Orthorhombic Hf3Co4Ge2Si2 from first principles

Hf3Co4Ge2Si2 was modelled from Zr3Co4Ge2Si2 (Immm) by replacing Zr by Ta, then replacing Ta by Hf.

We optimised the atoms and lattice with plane-wave r2SCAN in our DFT code, keeping the symmetry. We then ran the hybrid HSE06 (our DFT code) on the result. For comparison we relaxed it with PBEsol (our DFT code) and the machine-learned potential PET-OMat-S.

Computing times, on virtual CPUs of a shared AMD EPYC server
Method | k-points | One run
r2SCAN (our DFT code) | 9×9×9 | 1.7 min on 2 CPUs
r2SCAN (VASP) | 9×9×9 | not given
PBEsol (our DFT code) | 9×9×9 | 2.7 min on 1 CPU
r2SCAN+rVV10 (our DFT code) | 9×9×9 | 64 s on 2 CPUs
HSE06 (our DFT code) | 9×9×9 | 80 s on 16 CPUs
HSE12s (our DFT code) | 9×9×9 | 2.6 min on 16 CPUs
PET-OMat-S | n/a | under 1 s on 1 CPU
One run is the wall time to compute the 11-atom cell from scratch, at fixed geometry with those k-points, plus any analysis of its bands, orbitals and charges, which differs between methods.

The properties listed below are for a state with no moment on Co. HSE06 tends to make a metal's bands too wide and its moments too large, so a GGA is often nearer to measurement. The density of states is a broadened average over interpolated bands, and can be 20% or more from the value at the Fermi level itself. A review of the runs doubts the density of states from HSE12s (our DFT code), as the run may have ended in a false, metastable or unconverged electronic or spin state.

data_Hf3Co4Ge2Si2
_symmetry_space_group_name_H-M 'Immm'
_symmetry_Int_Tables_number 71
_cell_length_a 3.742
_cell_length_b 6.481
_cell_length_c 12.715
_cell_angle_alpha 90
_cell_angle_beta 90
_cell_angle_gamma 90
loop_
_atom_site_label
_atom_site_fract_x
_atom_site_fract_y
_atom_site_fract_z
Si1 0 0 0.2151
Co1 0 0.3004 0.3205
Ge1 0 0.2001 0.5
Hf1 0 0 0
Hf2 0 0.5 0.1309

At 0 K, PET-OMat-S finds no imaginary vibration in a supercell of 44 atoms.

Property | r2SCAN | HSE06 | PBEsol | PET-OMat-S
Formation energy (eV/atom) | −0.673 | n/a | −0.801 | −0.733
Volume per atom (Å³) | 14.02 | n/a | 13.85 | 14.31
Bulk modulus (GPa) | n/a | n/a | n/a | 173
Density of states within 0.4 eV of E_F (states/eV per atom) | 0.59 | 0.36 | 0.64 | n/a

It has no band gap in r2SCAN, and the states at the Fermi level are mainly Co d. It has none in HSE06 or HSE12s either.